Relaxed structures: IrNi3Ge2Si2

Biaxial strain was applied to IrNi3Ge2Si2 in the (100) plane. Positive strain is tensile. Indices refer to the conventional cell of the ordered crystal (Pm). The atoms and the rest of the lattice relaxed, so that the only stress is the imposed one.

IrNi3Ge2Si2 (Pm), relaxed in PBE (SIESTA):
{"group": "Pm", "cell": {"a": 5.376, "b": 3.428, "c": 5.963, "beta": 90.46}, "sites": [["Ge", "1b", 0.3144, 0.5, 0.0868], ["Ge", "1b", 0.8227, 0.5, 0.4098], ["Ir", "1b", 0.4935, 0.5, 0.6918], ["Ni", "1a", 0.005, 0, 0.1885], ["Ni", "1a", 0.5023, 0, 0.3087], ["Ni", "1b", 0.9912, 0.5, 0.8075], ["Si", "1a", 0.1836, 0, 0.579], ["Si", "1a", 0.6872, 0, 0.9279]]}

IrNi3Ge2Si2 (Pm), +1.5% biaxial strain in the (100) plane, relaxed in PBEsol (VASP):
{"group": "Pm", "cell": {"a": 5.192, "b": 3.463, "c": 5.932, "beta": 90.41}, "sites": [["Ge", "1b", 0.3117, 0.5, 0.0892], ["Ge", "1b", 0.8191, 0.5, 0.406], ["Ir", "1b", 0.4936, 0.5, 0.6945], ["Ni", "1a", 0.0059, 0, 0.1932], ["Ni", "1a", 0.5024, 0, 0.3071], ["Ni", "1b", 0.9921, 0.5, 0.8038], ["Si", "1a", 0.1843, 0, 0.5813], ["Si", "1a", 0.691, 0, 0.9249]]}

IrNi3Ge2Si2 (Pm), +1.5% biaxial strain in the (100) plane, relaxed in PBE (SIESTA):
{"group": "Pm", "cell": {"a": 5.294, "b": 3.479, "c": 6.052, "beta": 90.55}, "sites": [["Ge", "1b", 0.3134, 0.5, 0.0875], ["Ge", "1b", 0.8211, 0.5, 0.4097], ["Ir", "1b", 0.4938, 0.5, 0.6949], ["Ni", "1a", 0.0036, 0, 0.1913], ["Ni", "1a", 0.5022, 0, 0.3077], ["Ni", "1b", 0.9923, 0.5, 0.8038], ["Si", "1a", 0.1852, 0, 0.5796], ["Si", "1a", 0.6884, 0, 0.9255]]}

IrNi3Ge2Si2 (Pm), +3% biaxial strain in the (100) plane, relaxed in PBEsol (VASP):
{"group": "Pm", "cell": {"a": 5.126, "b": 3.514, "c": 6.02, "beta": 90.47}, "sites": [["Ge", "1b", 0.3095, 0.5, 0.0895], ["Ge", "1b", 0.8167, 0.5, 0.4054], ["Ir", "1b", 0.4943, 0.5, 0.6978], ["Ni", "1a", 0.0049, 0, 0.1971], ["Ni", "1a", 0.5017, 0, 0.3055], ["Ni", "1b", 0.9928, 0.5, 0.7998], ["Si", "1a", 0.1866, 0, 0.582], ["Si", "1a", 0.6935, 0, 0.9228]]}

IrNi3Ge2Si2 (Pm), +3% biaxial strain in the (100) plane, relaxed in PBE (SIESTA):
{"group": "Pm", "cell": {"a": 5.226, "b": 3.531, "c": 6.142, "beta": 90.65}, "sites": [["Ge", "1b", 0.3117, 0.5, 0.0881], ["Ge", "1b", 0.8192, 0.5, 0.4088], ["Ir", "1b", 0.4948, 0.5, 0.6976], ["Ni", "1a", 0.0029, 0, 0.1947], ["Ni", "1a", 0.5001, 0, 0.3065], ["Ni", "1b", 0.9934, 0.5, 0.8002], ["Si", "1a", 0.1871, 0, 0.5808], ["Si", "1a", 0.6908, 0, 0.9233]]}

IrNi3Ge2Si2 (Pm), +4.5% biaxial strain in the (100) plane, relaxed in PBEsol (VASP):
{"group": "Pm", "cell": {"a": 5.057, "b": 3.565, "c": 6.108, "beta": 90.55}, "sites": [["Ge", "1b", 0.3053, 0.5, 0.0895], ["Ge", "1b", 0.813, 0.5, 0.4054], ["Ir", "1b", 0.4951, 0.5, 0.7027], ["Ni", "1a", 0.0041, 0, 0.203], ["Ni", "1a", 0.5013, 0, 0.3024], ["Ni", "1b", 0.9938, 0.5, 0.7937], ["Si", "1a", 0.1897, 0, 0.5823], ["Si", "1a", 0.6977, 0, 0.9209]]}

IrNi3Ge2Si2 (Pm), +4.5% biaxial strain in the (100) plane, relaxed in PBE (SIESTA):
{"group": "Pm", "cell": {"a": 5.154, "b": 3.582, "c": 6.231, "beta": 90.69}, "sites": [["Ge", "1b", 0.3079, 0.5, 0.0881], ["Ge", "1b", 0.8161, 0.5, 0.4084], ["Ir", "1b", 0.4958, 0.5, 0.702], ["Ni", "1a", 0.0018, 0, 0.1997], ["Ni", "1a", 0.4996, 0, 0.3039], ["Ni", "1b", 0.9943, 0.5, 0.7955], ["Si", "1a", 0.1899, 0, 0.5814], ["Si", "1a", 0.6946, 0, 0.9211]]}

IrNi3Ge2Si2 (Pm), +4.5% biaxial strain in the (100) plane, other dimensions held, relaxed in PBEsol (VASP):
{"group": "Pm", "cell": {"a": 5.267, "b": 3.565, "c": 6.108, "beta": 90.39}, "sites": [["Ge", "1b", 0.3061, 0.5, 0.0885], ["Ge", "1b", 0.813, 0.5, 0.4075], ["Ir", "1b", 0.497, 0.5, 0.7004], ["Ni", "1a", 0.001, 0, 0.1987], ["Ni", "1a", 0.4989, 0, 0.3041], ["Ni", "1b", 0.9956, 0.5, 0.7967], ["Si", "1a", 0.1937, 0, 0.5828], ["Si", "1a", 0.6947, 0, 0.9214]]}

IrNi3Ge2Si2 (Pm), +4.5% biaxial strain in the (100) plane, other dimensions held, relaxed in PBE (SIESTA):
{"group": "Pm", "cell": {"a": 5.376, "b": 3.582, "c": 6.231, "beta": 90.48}, "sites": [["Ge", "1b", 0.3087, 0.5, 0.0871], ["Ge", "1b", 0.8151, 0.5, 0.4099], ["Ir", "1b", 0.4976, 0.5, 0.6995], ["Ni", "1a", 0.4971, 0, 0.3063], ["Ni", "1a", 0.9984, 0, 0.1955], ["Ni", "1b", 0.9961, 0.5, 0.7981], ["Si", "1a", 0.1943, 0, 0.5825], ["Si", "1a", 0.6926, 0, 0.9212]]}
